Relaxed structures: Ta2WVS8

One point defect at a time was put into Ta2WVS8: S vacancy (site 2 of 4); Ta vacancy. The perfect cell has 24 atoms. Its lattice was held, and the atoms relaxed.

Ta2WVS8 (Imm2), relaxed in rVV10:
{"group": "Imm2", "cell": {"a": 3.291, "b": 24.528, "c": 5.714}, "sites": [["S", "4d", 0, 0.0616, 0.6613], ["S", "4d", 0, 0.1849, 0.3338], ["S", "4d", 0, 0.3152, 0.3342], ["S", "4d", 0, 0.439, 0.6714], ["Ta", "4d", 0, 0.2499, 0.6672], ["V", "2a", 0, 0, 0.3283], ["W", "2b", 0, 0.5, 0.3361]]}

A neutral S vacancy (site 2 of 4) in Ta2WVS8 (Imm2), 24-atom cell, relaxed in r2SCAN+D3(BJ):
23
Lattice="-6.4933 0 0 -3.2466 0 5.6386 1.6233 12.1823 2.8193" pbc="T T T"
S -4.868 1.045 0.854
S -1.622 1.543 0.942
S -3.251 4.524 1.883
S 0.001 4.525 1.883
S -3.25 7.681 1.885
S 0 7.678 1.884
W -6.577 0.011 1.964
W -3.16 0.011 1.964
S -6.494 1.555 3.743
S -3.243 1.555 3.743
S 0.002 10.682 3.743
Ta -6.505 6.101 3.757
Ta -3.238 6.101 3.755
V -8.115 0.056 4.501
V -4.869 0.044 4.711
S -4.871 4.537 4.706
S -1.625 4.528 4.71
S -4.871 7.664 4.707
S -1.625 7.677 4.708
Ta -8.117 6.106 6.587
Ta -4.873 6.101 6.599
S -4.853 10.708 6.631
S -1.637 10.708 6.632

A neutral S vacancy (site 2 of 4) in Ta2WVS8 (Imm2), 24-atom cell, relaxed in rVV10:
23
Lattice="-6.5822 0 0 -3.2911 0 5.7139 1.6455 12.2638 2.8569" pbc="T T T"
S -4.936 1.068 0.866
S -1.645 1.562 0.946
S -3.294 4.544 1.909
S 0.001 4.545 1.909
S -3.292 7.744 1.91
S -0.001 7.74 1.909
W -6.665 0.009 1.994
W -3.207 0.009 1.994
S -6.583 1.575 3.796
S -3.289 1.575 3.796
Ta -6.588 6.143 3.812
Ta -3.287 6.144 3.81
S 0.001 10.739 3.793
V -8.227 0.052 4.567
V -4.936 0.043 4.768
S -4.937 4.55 4.767
S -1.647 4.546 4.769
S -4.937 7.736 4.768
S -1.647 7.743 4.768
Ta -8.227 6.148 6.671
Ta -4.939 6.143 6.677
S -4.921 10.763 6.722
S -1.659 10.763 6.722

A neutral Ta vacancy in Ta2WVS8 (Imm2), 24-atom cell, relaxed in r2SCAN+D3(BJ):
23
Lattice="-6.4933 0 0 -3.2466 0 5.6386 1.6233 12.1823 2.8193" pbc="T T T"
S -4.87 1.489 0.912
S -1.625 1.485 0.908
W -6.494 0.006 1.902
W -3.247 0.001 1.899
S -3.198 4.505 1.912
S -0.045 4.505 1.91
S -3.216 7.663 1.897
S -0.033 7.663 1.897
Ta -6.555 6.094 3.721
Ta -3.183 6.096 3.722
S -3.25 10.7 3.732
S 0.002 10.697 3.734
S -6.492 1.475 3.792
S -3.249 1.47 3.791
S -1.622 7.677 4.645
V -8.115 0.001 4.671
S -1.622 4.515 4.652
S -4.868 4.567 4.7
S -4.87 7.623 4.701
S -4.872 10.707 6.606
S -1.623 10.706 6.607
Ta -4.87 6.092 6.652
V -3.25 12.176 7.489

A neutral Ta vacancy in Ta2WVS8 (Imm2), 24-atom cell, relaxed in rVV10:
23
Lattice="-6.5822 0 0 -3.2911 0 5.7139 1.6455 12.2638 2.8569" pbc="T T T"
S -4.937 1.515 0.924
S -1.648 1.51 0.92
W -6.584 0.007 1.924
W -3.292 0.001 1.922
S -3.249 4.528 1.933
S -0.041 4.526 1.933
S -3.261 7.726 1.921
S -0.028 7.725 1.92
S -6.581 1.496 3.842
S -3.295 1.491 3.841
Ta -6.643 6.136 3.773
Ta -3.227 6.137 3.773
S -3.295 10.757 3.782
S 0.002 10.753 3.784
V -8.228 0.001 4.736
S -1.644 4.535 4.718
S -1.644 7.737 4.716
S -4.935 4.586 4.764
S -4.936 7.686 4.765
Ta -4.936 6.133 6.74
S -4.939 10.767 6.692
S -1.645 10.764 6.694
V -3.293 12.255 7.593
